Relaxed structures: SiC

The crystal structure of SiC was changed from R3m to wurtzite, P63mc (form 1), WC type or P63mc (form 2). The composition was held, and the atoms and the lattice relaxed within each structure's symmetry.

SiC (R3m), relaxed in PBEsol (SIESTA):
{"group": "R3m", "cell": {"a": 3.095, "c": 83.519}, "sites": [["C", "3a", 0, 0, 0.0985], ["C", "3a", 0, 0, 0.1591], ["C", "3a", 0, 0, 0.2803], ["C", "3a", 0, 0, 0.3409], ["C", "3a", 0, 0, 0.4016], ["C", "3a", 0, 0, 0.5227], ["C", "3a", 0, 0, 0.5834], ["C", "3a", 0, 0, 0.7045], ["C", "3a", 0, 0, 0.7954], ["C", "3a", 0, 0, 0.8863], ["C", "3a", 0, 0, 0.9772], ["Si", "3a", 0, 0, 0.1212], ["Si", "3a", 0, 0, 0.1818], ["Si", "3a", 0, 0, 0.303], ["Si", "3a", 0, 0, 0.3636], ["Si", "3a", 0, 0, 0.4243], ["Si", "3a", 0, 0, 0.5454], ["Si", "3a", 0, 0, 0.6061], ["Si", "3a", 0, 0, 0.7273], ["Si", "3a", 0, 0, 0.8182], ["Si", "3a", 0, 0, 0.9091], ["Si", "3a", 0, 0, 0]]}

SiC (P63mc), started as wurtzite, relaxed in LDA (VASP):
{"group": "P6_3mc", "cell": {"a": 3.064, "c": 5.029}, "sites": [["C", "2b", "1/3", "2/3", 0.8754], ["Si", "2b", "1/3", "2/3", 0.4996]]}

SiC (P63mc), started as wurtzite, relaxed in PBEsol (SIESTA):
{"group": "P6_3mc", "cell": {"a": 3.091, "c": 5.076}, "sites": [["C", "2b", "1/3", "2/3", 0.8753], ["Si", "2b", "1/3", "2/3", 0.4997]]}

SiC (P-6m2), unstable to distortion according to a learned potential, relaxed in LDA (VASP):
{"group": "P-6m2", "cell": {"a": 2.835, "c": 2.546}, "sites": [["C", "1d", "1/3", "2/3", 0.5], ["Si", "1a", 0, 0, 0]]}

SiC (P-6m2), unstable to distortion according to a learned potential, relaxed in PBEsol (SIESTA):
{"group": "P-6m2", "cell": {"a": 2.861, "c": 2.57}, "sites": [["C", "1d", "1/3", "2/3", 0.5], ["Si", "1a", 0, 0, 0]]}
